CdZnSnO4 (Imma)

This crystal was derived from CdZnSiO4 (Imma; itself made from ZnGa2O4 by substitution) by replacing Si by Sn.

How was it computed?
Structure relaxed by PBEsol in the program Quantum ESPRESSO. Also run on that structure: the hybrid HSE06@PBE (GPAW) and PBE+D3(BJ) (VASP). Relaxed separately: the machine-learned potential MACE-MPA-0.

Computing times, on virtual CPUs of a shared server
Method | k-points | One run
PBEsol (Quantum ESPRESSO) | 6×6×6 | 2.9 min on 16 CPUs
PBE+D3(BJ) (VASP) | 6×6×6 | not given
HSE06@PBE (GPAW) | 3×3×3 | not given
MACE-MPA-0 | n/a | under 1 s on 1 CPU
One run is the wall time to compute the 14-atom cell from scratch, at fixed geometry with those k-points, plus any analysis of its bands, orbitals and charges, which differs between methods.

Where are the atoms?
The crystal is orthorhombic (Imma). Its primitive cell in extended XYZ format, in Å:
14
Lattice="-3.2008 3.0789 4.5305 3.2008 -3.0789 4.5305 3.2008 3.0789 -4.5305" pbc="T T T"
O 3.201 0.118 2.317
O 0 0.118 2.213
O 1.578 4.618 -0.219
O 1.623 1.539 4.312
O 1.623 -1.539 4.749
O 1.578 1.539 0.219
O 0 2.96 2.213
O 3.201 2.96 2.317
Sn -1.6 1.539 2.265
Sn 1.6 1.539 2.265
Zn 0 4.618 0.961
Zn 3.201 -1.539 3.569
Cd 3.201 0 0
Cd 0 0 4.531

Zn has 4 O at 1.97 to 2.08 Å; Cd has 6 O at 2.25 to 2.32 Å; Sn has 6 O at 2.05 to 2.14 Å.

What does the calculation predict?
Property | Method and value
Band gap (eV) | PBEsol gives 0.46, HSE06@PBE gives 2.08, PBE+D3(BJ) gives 0.56
Formation energy (eV/atom) | PBEsol gives −1.428, MACE-MPA-0 gives −1.523
Volume per atom (Å³) | PBEsol gives 12.76, MACE-MPA-0 gives 13.32
Bulk modulus (GPa) | MACE-MPA-0 gives 125
Harmonic-mean electron mass (m_e) | PBEsol gives 0.180, PBE+D3(BJ) gives 0.184

In PBEsol the gap is direct; the valence edge is mainly O p; the conduction edge is mainly Zn s, O s and Sn s.

What is known of its stability?
At 0 K, MACE-MPA-0 finds no imaginary vibration at the zone centre.